MnPtCo3Ni3 (Amm2)

MnPtCo3Ni3 was built from MnFeCo3Ni3 (Amm2; itself made from MnNi3 by substitution) by replacing Fe by Pt.

Method
Structure relaxed by PBEsol in the program VASP. Also run on that structure: r2SCAN (VASP) and rMS-RPBEl (VASP). Relaxed separately: the machine-learned potential PET-OMat-S.

Computing times, on virtual CPUs of a shared AMD EPYC server
Method | k-points | One run
PBEsol (VASP) | 10×7×7 | not given
r2SCAN (VASP) | 10×7×7 | not given
rMS-RPBEl (VASP) | 10×7×7 | not given
PET-OMat-S | n/a | 1 s on 1 CPU
PBEsol+DMFT (w2dynamics) | 12×8×8 | 21 min on 16 CPUs
One run is the wall time to compute the 8-atom cell from scratch, at fixed geometry with those k-points, plus any analysis of its bands, orbitals and charges, which differs between methods. DMFT's k-points and times are for primitive cells, which can have fewer atoms, and one run covers its bands and all the iterations of its loop.

The formation energy's elemental references include antiferromagnetic fcc Mn. rMS-RPBEl is a regularised meta-GGA “made simple”, meant for molecules on metals. The density of states is a broadened average over interpolated bands, and can be 20% or more from the value at the Fermi level itself. The spins were started parallel, and another order may lie lower.

Properties
Formation energy (eV/atom): PBEsol gives −0.007, PET-OMat-S gives −0.039
Spin moment per atom (μB): PBEsol gives 1.25, r2SCAN gives 1.46, rMS-RPBEl gives 1.39
Volume per atom (Å³): PBEsol gives 11.27, PET-OMat-S gives 11.77
Bulk modulus (GPa): PET-OMat-S gives 170
Density of states at E_F (states/eV per atom): PBEsol gives 1.22, r2SCAN gives 0.73, rMS-RPBEl gives 0.81

It has no band gap in PBEsol, and the states at the Fermi level are mainly Co d and Ni d. Dynamical mean-field theory (PBEsol+DMFT in w2dynamics; U = 7.3 eV and J = 0.88 eV on Co d; U = 6 eV and J = 0.76 eV on Mn d; U = 8.5 eV and J = 0.93 eV on Ni d) describes the paramagnet at 600 K. Such results depend on U and J. The paramagnet is a metal whose carriers scatter off the localised d electrons of Mn, so no mass enhancement is given. It has unscreened d moments of up to 3.3 μB.

Stability
At 0 K, PET-OMat-S finds no imaginary vibration in a supercell of 64 atoms.

Structure
The crystal is orthorhombic (Amm2). Its primitive cell in POSCAR format:
MnPtCo3Ni3
1.0
3.5849 0 0
0 3.5005 3.5923
0 -3.5005 3.5923
Mn Pt Co Ni
1 1 3 3
Direct
0 0.5046 0.5046
0 0.9984 0.9984
0 0.0097 0.4968
0.5 0.2469 0.2469
0 0.4968 0.0097
0.5 0.7461 0.7461
0.5 0.2542 0.7432
0.5 0.7432 0.2542